Relaxed structures: PdAl

The amount of Mg in PdAl was varied, by putting it in place of one Pd atom in cells of 32, 16 and 8 atoms. In each cell the atoms and the lattice relaxed.

PdAl (P213), relaxed in PBEsol+D3(BJ) (our DFT code):
{"group": "P2_13", "cell": {"a": 4.796}, "sites": [["Al", "4a", 0.0947, 0.5947, 0.9053], ["Pd", "4a", 0.1018, 0.1018, 0.1018]]}

Mg substituting for Pd in PdAl (P213), 6.25% Mg, relaxed in r2SCAN (our DFT code):
{"group": "R3", "cell": {"a": 13.784, "c": 8.511}, "sites": [["Al", "3a", 0, 0, 0.4155], ["Al", "9b", 0.0494, 0.351, 0.1971], ["Al", "9b", 0.0567, 0.8483, 0.2064], ["Al", "9b", 0.1412, 0.121, 0.8495], ["Al", "9b", 0.1467, 0.6973, 0.1965], ["Al", "9b", 0.1674, 0.3364, 0.741], ["Mg", "3a", 0, 0, 0.0991], ["Pd", "9b", 0.0001, 0.4974, 0.1046], ["Pd", "9b", 0.0157, 0.1356, 0.6317], ["Pd", "9b", 0.0165, 0.6343, 0.6353], ["Pd", "9b", 0.0356, 0.21, 0.9692], ["Pd", "9b", 0.1858, 0.4693, 0.9638]]}

Mg substituting for Pd in PdAl (P213), 6.25% Mg, relaxed in PBEsol (VASP):
{"group": "R3", "cell": {"a": 13.751, "c": 8.485}, "sites": [["Al", "3a", 0, 0, 0.4157], ["Al", "9b", 0.0495, 0.3512, 0.197], ["Al", "9b", 0.0566, 0.8485, 0.2061], ["Al", "9b", 0.1411, 0.1207, 0.8497], ["Al", "9b", 0.1465, 0.6972, 0.1966], ["Al", "9b", 0.1675, 0.3365, 0.7411], ["Mg", "3a", 0, 0, 0.0991], ["Pd", "9b", 0.0002, 0.4975, 0.1047], ["Pd", "9b", 0.0156, 0.1357, 0.6317], ["Pd", "9b", 0.0164, 0.6341, 0.6352], ["Pd", "9b", 0.0356, 0.2102, 0.9689], ["Pd", "9b", 0.1855, 0.4692, 0.964]]}

Mg substituting for Pd in PdAl (P213), 6.25% Mg, relaxed in PBEsol+D3(BJ) (our DFT code):
{"group": "R3", "cell": {"a": 13.594, "c": 8.384}, "sites": [["Al", "3a", 0, 0, 0.4143], ["Al", "9b", 0.0495, 0.3512, 0.1969], ["Al", "9b", 0.056, 0.8487, 0.2059], ["Al", "9b", 0.1406, 0.1203, 0.8507], ["Al", "9b", 0.1466, 0.6974, 0.1969], ["Al", "9b", 0.1673, 0.3362, 0.7408], ["Mg", "3a", 0, 0, 0.099], ["Pd", "9b", 0.0002, 0.4976, 0.1041], ["Pd", "9b", 0.0158, 0.1356, 0.6318], ["Pd", "9b", 0.0167, 0.6342, 0.6353], ["Pd", "9b", 0.0354, 0.2105, 0.969], ["Pd", "9b", 0.1855, 0.4691, 0.9641]]}

Mg substituting for Pd in PdAl (P213), 6.25% Mg, relaxed in HSE06 (our DFT code):
{"group": "R3", "cell": {"a": 13.784, "c": 8.511}, "sites": [["Al", "3a", 0, 0, 0.4166], ["Al", "9b", 0.0497, 0.3517, 0.197], ["Al", "9b", 0.0571, 0.8486, 0.2062], ["Al", "9b", 0.1416, 0.121, 0.849], ["Al", "9b", 0.1463, 0.6968, 0.1958], ["Al", "9b", 0.1675, 0.3366, 0.7419], ["Mg", "3a", 0, 0, 0.0992], ["Pd", "9b", 0.0002, 0.4974, 0.1058], ["Pd", "9b", 0.0149, 0.1352, 0.6316], ["Pd", "9b", 0.0157, 0.634, 0.635], ["Pd", "9b", 0.0361, 0.2096, 0.9691], ["Pd", "9b", 0.1849, 0.4689, 0.9634]]}

Mg substituting for Pd in PdAl (P213), 12.5% Mg, relaxed in r2SCAN (our DFT code):
{"group": "R3", "cell": {"a": 6.92, "c": 17.147}, "sites": [["Al", "3a", 0, 0, 0.2099], ["Al", "3a", 0, 0, 0.7042], ["Al", "9b", 0.0924, 0.708, 0.5927], ["Al", "9b", 0.1068, 0.6883, 0.1009], ["Mg", "3a", 0, 0, 0.0511], ["Pd", "3a", 0, 0, 0.5535], ["Pd", "9b", 0.0117, 0.2634, 0.3187], ["Pd", "9b", 0.0472, 0.28, 0.8147]]}

Mg substituting for Pd in PdAl (P213), 12.5% Mg, relaxed in PBEsol (VASP):
{"group": "R3", "cell": {"a": 6.905, "c": 17.089}, "sites": [["Al", "3a", 0, 0, 0.2099], ["Al", "3a", 0, 0, 0.7043], ["Al", "9b", 0.0927, 0.7082, 0.5928], ["Al", "9b", 0.1067, 0.6892, 0.1009], ["Mg", "3a", 0, 0, 0.051], ["Pd", "3a", 0, 0, 0.5535], ["Pd", "9b", 0.0122, 0.2636, 0.3187], ["Pd", "9b", 0.0464, 0.2796, 0.8148]]}

Mg substituting for Pd in PdAl (P213), 12.5% Mg, relaxed in PBEsol+D3(BJ) (our DFT code):
{"group": "R3", "cell": {"a": 6.823, "c": 16.886}, "sites": [["Al", "3a", 0, 0, 0.2091], ["Al", "3a", 0, 0, 0.7041], ["Al", "9b", 0.0932, 0.7078, 0.5932], ["Al", "9b", 0.1065, 0.6903, 0.1009], ["Mg", "3a", 0, 0, 0.0508], ["Pd", "3a", 0, 0, 0.5532], ["Pd", "9b", 0.0138, 0.2642, 0.3186], ["Pd", "9b", 0.0457, 0.2789, 0.8149]]}

Mg substituting for Pd in PdAl (P213), 12.5% Mg, relaxed in HSE06 (our DFT code):
{"group": "R3", "cell": {"a": 6.922, "c": 17.149}, "sites": [["Al", "3a", 0, 0, 0.2105], ["Al", "3a", 0, 0, 0.7047], ["Al", "9b", 0.0927, 0.709, 0.5924], ["Al", "9b", 0.1068, 0.6884, 0.1008], ["Mg", "3a", 0, 0, 0.0512], ["Pd", "3a", 0, 0, 0.554], ["Pd", "9b", 0.0097, 0.2623, 0.3186], ["Pd", "9b", 0.0462, 0.2797, 0.8147]]}

Mg substituting for Pd in PdAl (P213), 25% Mg, relaxed in r2SCAN (our DFT code):
{"group": "R3", "cell": {"a": 6.964, "c": 8.689}, "sites": [["Al", "3a", 0, 0, 0.423], ["Al", "9b", 0.0203, 0.251, 0.8569], ["Mg", "3a", 0, 0, 0.1115], ["Pd", "9b", 0.0866, 0.702, 0.2983]]}

Mg substituting for Pd in PdAl (P213), 25% Mg, relaxed in PBEsol (VASP):
{"group": "R3", "cell": {"a": 6.969, "c": 8.618}, "sites": [["Al", "3a", 0, 0, 0.4245], ["Al", "9b", 0.0204, 0.2526, 0.8562], ["Mg", "3a", 0, 0, 0.1112], ["Pd", "9b", 0.0842, 0.7013, 0.2985]]}

Mg substituting for Pd in PdAl (P213), 25% Mg, relaxed in PBEsol+D3(BJ) (our DFT code):
{"group": "R3", "cell": {"a": 6.873, "c": 8.535}, "sites": [["Al", "3a", 0, 0, 0.4217], ["Al", "9b", 0.0221, 0.2534, 0.8574], ["Mg", "3a", 0, 0, 0.1103], ["Pd", "9b", 0.0867, 0.7019, 0.2986]]}

Mg substituting for Pd in PdAl (P213), 25% Mg, relaxed in HSE06 (our DFT code):
{"group": "R3", "cell": {"a": 6.979, "c": 8.674}, "sites": [["Al", "3a", 0, 0, 0.4249], ["Al", "9b", 0.0198, 0.2507, 0.856], ["Mg", "3a", 0, 0, 0.112], ["Pd", "9b", 0.0851, 0.701, 0.2983]]}
